Relaxed structures: WMoN2

The amount of In in WMoN2 was varied, by putting it in place of one Mo atom (site 2 of 2) in cells of 32 and 16 atoms. In each cell the atoms and the lattice relaxed.

In substituting for Mo (site 2 of 2) in WMoN2 (P3m1), 12.5% In, relaxed in PBE (Quantum ESPRESSO):
{"group": "P3m1", "cell": {"a": 5.729, "c": 11.698}, "sites": [["In", "1a", 0, 0, 0.5013], ["Mo", "1a", 0, 0, 0.7526], ["Mo", "3d", 0.0014, 0.5007, 0.5036], ["Mo", "3d", 0.0028, 0.5014, 0.753], ["N", "1b", "1/3", "2/3", 0.1305], ["N", "1b", "1/3", "2/3", 0.3658], ["N", "1c", "2/3", "1/3", 0.6273], ["N", "1c", "2/3", "1/3", 0.8714], ["N", "3d", 0.1668, 0.3336, 0.8736], ["N", "3d", 0.1728, 0.3456, 0.6407], ["N", "3d", 0.3341, 0.167, 0.1288], ["N", "3d", 0.3426, 0.1713, 0.3583], ["W", "1a", 0, 0, 0.2463], ["W", "1a", 0, 0, 0.9971], ["W", "3d", 0.0004, 0.5002, 0.9978], ["W", "3d", 0.501, 0.0021, 0.2469]]}

In substituting for Mo (site 2 of 2) in WMoN2 (P3m1), 25% In, relaxed in PBE (Quantum ESPRESSO):
16
Lattice="1.4376 2.4883 -0.0841 1.4376 -2.4883 0.0841 0 0.8283 -24.331" pbc="T T T"
W 1.336 2.919 -24.048
N 1.336 -0.348 -22.455
Mo 1.336 3.016 -21.174
N 1.336 -0.255 -19.678
Mo 2.774 0.623 -18.269
N 1.336 1.504 -16.767
W 1.336 -1.768 -15.304
N 1.336 1.596 -14.049
W 1.336 -1.671 -12.381
N 1.336 0.037 -11.008
Mo 1.336 -1.573 -9.528
N 1.336 0.127 -8.372
In 1.336 0.214 -6.076
N 1.336 0.293 -3.765
W 1.336 1.993 -2.6
N 1.336 0.382 -1.136
